Relaxed structures: SnO

Shear strain was applied to SnO between [100] and [001]. The strain is the decrease of the right angle between them, in hundredths of a radian. Only the atoms relaxed in the strained cells.

SnO (Pmn21), +2.25% shear strain between [100] and [001], relaxed in r2SCAN+D3(BJ) (VASP):
{"group": "Pc", "cell": {"a": 3.307, "b": 5.744, "c": 5.163, "beta": 128.52}, "sites": [["O", "2a", 0.7761, 0.106, 0.2793], ["Sn", "2a", 0.0002, 0.2302, 0.997]]}

SnO (Pmn21), +2.25% shear strain between [100] and [001], relaxed in rev-vdW-DF2 (VASP):
{"group": "Pc", "cell": {"a": 3.364, "b": 5.857, "c": 5.065, "beta": 130.32}, "sites": [["O", "2a", 0.7901, 0.1155, 0.2937], ["Sn", "2a", 0.9862, 0.2296, 0.9826]]}

SnO (Pmn21), +4.5% shear strain between [100] and [001], relaxed in r2SCAN+D3(BJ) (VASP):
{"group": "Pc", "cell": {"a": 3.308, "b": 5.744, "c": 5.106, "beta": 127.75}, "sites": [["O", "2a", 0.7732, 0.1062, 0.2797], ["Sn", "2a", 0.0031, 0.2301, 0.9966]]}

SnO (Pmn21), +4.5% shear strain between [100] and [001], relaxed in rev-vdW-DF2 (VASP):
{"group": "Pc", "cell": {"a": 3.365, "b": 5.857, "c": 5.008, "beta": 129.59}, "sites": [["O", "2a", 0.787, 0.1157, 0.2941], ["Sn", "2a", 0.9893, 0.2296, 0.9822]]}

SnO (Pmn21), +6.75% shear strain between [100] and [001], relaxed in r2SCAN+D3(BJ) (VASP):
{"group": "Pc", "cell": {"a": 3.309, "b": 5.744, "c": 5.048, "beta": 126.97}, "sites": [["O", "2a", 0.7705, 0.1065, 0.2802], ["Sn", "2a", 0.0058, 0.23, 0.9961]]}

SnO (Pmn21), +6.75% shear strain between [100] and [001], relaxed in rev-vdW-DF2 (VASP):
{"group": "Pc", "cell": {"a": 3.366, "b": 5.857, "c": 4.951, "beta": 128.85}, "sites": [["O", "2a", 0.7838, 0.1159, 0.2946], ["Sn", "2a", 0.9925, 0.2296, 0.9817]]}
